Crystal record: HfZrSe6 (P-1)

HfZrSe6 was built from HfSe3 (P21/m) by replacing 50% of the Hf by Zr in an ordered pattern.

Method
VASP relaxed the cell in HSE06+D3, with PBE PAW potentials (Se, Zr_sv, Hf_pv), a 450 eV cutoff, Gaussian smearing of 0.1 eV, 25% exact exchange screened at 0.2 1/Å, and energies, forces and stresses corrected to twice the k-points along each axis by r2SCAN's change. A copy was also relaxed with r2SCAN+D3(BJ) (our DFT code) and r2SCAN+rVV10 (our DFT code).

Computing times, on virtual CPUs of a shared AMD EPYC server
Method | k-points | One run
HSE06+D3 (VASP) | 2×2×2 | not given
r2SCAN+D3(BJ) (our DFT code) | 5×5×5 | 2.3 min on 4 CPUs
r2SCAN+rVV10 (our DFT code) | 5×5×5 | 73 s on 4 CPUs
MS1 (VASP) | 5×5×5 | not given
HSEsol (VASP) | 3×3×3 | not given
One run is the wall time to compute the 16-atom cell from scratch, at fixed geometry with those k-points, plus any analysis of its bands, orbitals and charges, which differs between methods. Semilocal runs correct the energies, forces and stresses of HSE06+D3 (VASP) and HSEsol (VASP) for a coarse k-mesh, and a single run's time leaves them out.

HSE06+D3 (VASP): In tests on layered crystals, this functional mostly had a layer's own lattice within 1%, but put the layers 2 to 3% too far apart. The HSE06+D3 k-mesh is coarse, which can put its gap about 0.1 eV off.

Properties
Property | HSE06+D3 | r2SCAN+D3(BJ) | r2SCAN+rVV10
Band gap (eV) | 1.14 | 0.58 | 0.57
Formation energy (eV/atom) | n/a | −1.214 | −1.210
Volume per atom (Å³) | 23.97 | 23.77 | 23.84
Harmonic-mean electron mass (m_e) | n/a | 0.420 | 0.424

In HSE06+D3 the gap is indirect; the conduction edge is mainly Se p. rVV10 in our DFT code disagrees on the band gap, giving 0.13 eV.

Structure
The crystal is triclinic (P-1). Its primitive cell in POSCAR format:
HfZrSe6
1.0
-5.3842 3.7275 -0.0066
5.3849 3.7286 0.0071
1.2227 -3.7285 -9.5528
Se Zr Hf
12 2 2
Direct
0.9416 0.9832 0.18
0.4464 0.4874 0.179
0.5584 0.5168 0.82
0.0536 0.0126 0.821
0.6617 0.2696 0.1762
0.1558 0.7648 0.1755
0.8383 0.2304 0.8238
0.3442 0.7352 0.8245
0.7826 0.5223 0.5522
0.2816 0.0179 0.5522
0.7174 0.9777 0.4478
0.2184 0.4821 0.4478
0.0945 0.3099 0.6544
0.4055 0.1901 0.3456
0.5935 0.8093 0.6528
0.9065 0.6907 0.3472